LaGaSe2 (R-3m)

LaGaSe2 was built from YGaSe2 (R-3m) by replacing Y by La.

HSE06: hybrid DFT (VASP), gave the structure
r2SCAN: meta-GGA DFT (VASP), relaxed for itself
PET-OMat-S: machine-learned potential, relaxed for itself
SCAN: meta-GGA DFT (GPAW), at the HSE06 geometry

Computing times, on virtual CPUs of a shared Intel Xeon server
Method | k-points | One run
HSE06 (VASP) | 5×5×5 | not given
r2SCAN (VASP) | 8×8×8 | not given
SCAN (GPAW) | 8×8×8 | 16 min on 2 CPUs
TASK (GPAW) | 8×8×8 | 7.3 min on 2 CPUs
r2SCAN50 (VASP) | 5×5×5 | not given
PET-OMat-S | n/a | under 1 s on 1 CPU
One run is the wall time to compute the 4-atom cell from scratch, at fixed geometry with those k-points, plus any analysis of its bands, orbitals and charges, which differs between methods. Semilocal runs correct the energies, forces and stresses of HSE06 (VASP) for a coarse k-mesh, and a single run's time leaves them out.

data_LaGaSe2
_symmetry_space_group_name_H-M 'R-3m'
_symmetry_Int_Tables_number 166
_cell_length_a 4.355
_cell_length_b 4.355
_cell_length_c 21.72
_cell_angle_alpha 90
_cell_angle_beta 90
_cell_angle_gamma 120
loop_
_atom_site_label
_atom_site_fract_x
_atom_site_fract_y
_atom_site_fract_z
Ga1 0 0 0.5
Se1 0 0 0.2568
La1 0 0 0

La has 6 Se at 3.01 Å; Ga has 6 Se at 3.19 Å.

Band gap (eV): HSE06 gives 1.61, r2SCAN gives 1.37, SCAN gives 1.48
Formation energy (eV/atom): HSE06 gives −1.463, r2SCAN gives −1.457, PET-OMat-S gives −1.313
Volume per atom (Å³): HSE06 gives 29.73, r2SCAN gives 29.65, PET-OMat-S gives 29.95
Bulk modulus (GPa): PET-OMat-S gives 33
Harmonic-mean electron mass (m_e): r2SCAN gives 0.724
Harmonic-mean hole mass (m_e): r2SCAN gives 0.29
Shear modulus (GPa): PET-OMat-S gives 21
Debye temperature from elasticity (K): PET-OMat-S gives 216

In HSE06 the gap is indirect. r2SCAN50 typically makes a semiconductor's gap 2.2 eV too wide. The hybrid r2SCAN50 in the program VASP disagrees on the band gap, giving 3.62 eV. LDA in the program Quantum ESPRESSO disagrees on the band gap, giving 0.61 eV.

At 0 K, PBEsol in the program VASP finds no imaginary vibration at the zone centre, though r2SCAN finds a vibration that is very soft or unstable.